Relaxed structures: Ge3BrI5

One point defect at a time was put into Ge3BrI5: Ge vacancy (site 3 of 3); Br vacancy; I vacancy (site 2 of 5). The perfect cell has 36 atoms. Its lattice was held, and the atoms relaxed.

Ge3BrI5 (P3m1), relaxed in rVV10:
{"group": "P3m1", "cell": {"a": 4.256, "c": 20.38}, "sites": [["Br", "1a", 0, 0, 0.0847], ["Ge", "1a", 0, 0, 0.327], ["Ge", "1b", "1/3", "2/3", 0.0094], ["Ge", "1c", "2/3", "1/3", 0.6678], ["I", "1a", 0, 0, 0.5793], ["I", "1b", "1/3", "2/3", 0.2387], ["I", "1b", "1/3", "2/3", 0.7567], ["I", "1c", "2/3", "1/3", 0.416], ["I", "1c", "2/3", "1/3", 0.9204]]}

A neutral Ge vacancy (site 3 of 3) in Ge3BrI5 (P3m1), 36-atom cell, spin-polarized, relaxed in rVV10:
{"group": "P3m1", "cell": {"a": 8.511, "c": 20.38}, "sites": [["Br", "1a", 0, 0, 0.9123], ["Br", "3d", 0.5008, 0.0017, 0.9136], ["Ge", "1b", "1/3", "2/3", 0.3351], ["Ge", "1c", "2/3", "1/3", 0.9891], ["Ge", "3d", 0.0003, 0.5001, 0.6726], ["Ge", "3d", 0.1664, 0.3328, 0.9886], ["Ge", "3d", 0.3329, 0.1665, 0.3344], ["I", "1a", 0, 0, 0.424], ["I", "1b", "1/3", "2/3", 0.0779], ["I", "1b", "1/3", "2/3", 0.5844], ["I", "1c", "2/3", "1/3", 0.2453], ["I", "1c", "2/3", "1/3", 0.76], ["I", "3d", 0.1652, 0.3304, 0.7552], ["I", "3d", 0.1665, 0.333, 0.2453], ["I", "3d", 0.33, 0.165, 0.5888], ["I", "3d", 0.332, 0.166, 0.0784], ["I", "3d", 0.5001, 0.0002, 0.423]]}

A neutral Br vacancy in Ge3BrI5 (P3m1), 36-atom cell, spin-polarized, relaxed in rVV10:
{"group": "P3m1", "cell": {"a": 8.511, "c": 20.38}, "sites": [["Br", "3d", 0.5055, 0.0111, 0.9152], ["Ge", "1a", 0, 0, 0.6757], ["Ge", "1b", "1/3", "2/3", 0.3318], ["Ge", "1c", "2/3", "1/3", 0.9834], ["Ge", "3d", 0.1541, 0.3083, 0.9905], ["Ge", "3d", 0.3336, 0.1668, 0.3318], ["Ge", "3d", 0.5001, 0.0002, 0.6745], ["I", "1a", 0, 0, 0.4204], ["I", "1b", "1/3", "2/3", 0.0681], ["I", "1b", "1/3", "2/3", 0.585], ["I", "1c", "2/3", "1/3", 0.2424], ["I", "1c", "2/3", "1/3", 0.7613], ["I", "3d", 0.1659, 0.3318, 0.764], ["I", "3d", 0.1674, 0.3349, 0.2428], ["I", "3d", 0.3245, 0.1622, 0.0796], ["I", "3d", 0.3335, 0.1667, 0.5858], ["I", "3d", 0.5004, 0.0007, 0.4205]]}

A neutral I vacancy (site 2 of 5) in Ge3BrI5 (P3m1), 36-atom cell, spin-polarized, relaxed in rVV10:
35
Lattice="8.5115 0 0 -4.2557 7.3712 0 0 0 20.3797" pbc="T T T"
I 2.139 1.217 1.591
I 6.364 1.219 1.591
I -0.003 4.931 1.591
I 4.254 4.914 1.587
I 4.247 2.449 4.959
I -0.01 2.453 4.956
I -2.139 6.138 4.96
I 2.116 6.141 4.959
Ge 2.116 1.226 6.774
Ge 6.371 1.223 6.769
Ge -0.009 4.907 6.775
Ge 4.246 4.91 6.776
I 2.119 3.682 8.58
I 6.367 3.687 8.58
I -0.011 7.367 8.58
I 4.248 7.357 8.58
I 2.069 1.225 11.923
I 6.368 1.214 11.857
I -0.031 4.878 11.918
I 4.24 4.895 12.075
Ge 2.23 3.749 13.675
Ge -0.133 0.444 13.802
Ge -1.861 3.401 13.784
Ge -0.132 7.298 13.84
I 4.276 2.43 15.515
I -2.15 6.123 15.504
I 2.116 6.185 15.511
Br -0.003 0.039 18.606
Br 4.255 0.001 18.636
Br -2.097 3.661 18.607
Br 2.088 3.666 18.602
Ge -0.001 2.458 20.124
Ge 4.257 2.441 20.159
Ge -2.123 6.149 20.161
Ge 2.113 6.148 20.159

A neutral I vacancy (site 2 of 5) in Ge3BrI5 (P3m1), 36-atom cell, spin-polarized, relaxed in r2SCAN+rVV10:
35
Lattice="8.3764 0 0 -4.1882 7.2542 0 0 0 20.4781" pbc="T T T"
I 4.219 4.833 1.535
I 2.088 1.128 1.569
I 6.232 1.205 1.565
I 0.059 4.831 1.563
I -0.015 2.4 5.035
I 4.173 2.391 5.033
I -2.108 6.018 5.038
I 2.083 6.028 5.035
Ge 2.08 1.19 6.809
Ge 6.264 1.184 6.8
Ge -0.015 4.806 6.811
Ge 4.176 4.817 6.802
I 2.077 3.603 8.573
I 6.266 3.609 8.565
I -0.018 7.24 8.576
I 4.181 7.221 8.563
I 6.294 1.092 11.896
I -0.089 4.816 11.995
I 1.96 1.218 12.105
I 4.143 4.726 12.144
Ge -1.864 3.501 13.776
Ge 2.252 3.726 13.791
Ge -0.283 1.013 13.913
Ge -0.101 7.158 13.94
I 2.177 6.201 15.501
I 4.126 2.378 15.567
I -1.935 5.818 15.577
Br 0.144 0.064 18.713
Br 6.308 3.421 18.722
Br 1.899 3.679 18.693
Br 4.251 0.002 18.762
Ge 4.369 2.337 20.243
Ge 0.026 2.42 20.208
Ge 1.975 5.93 20.249
Ge -2.2 6.16 20.294
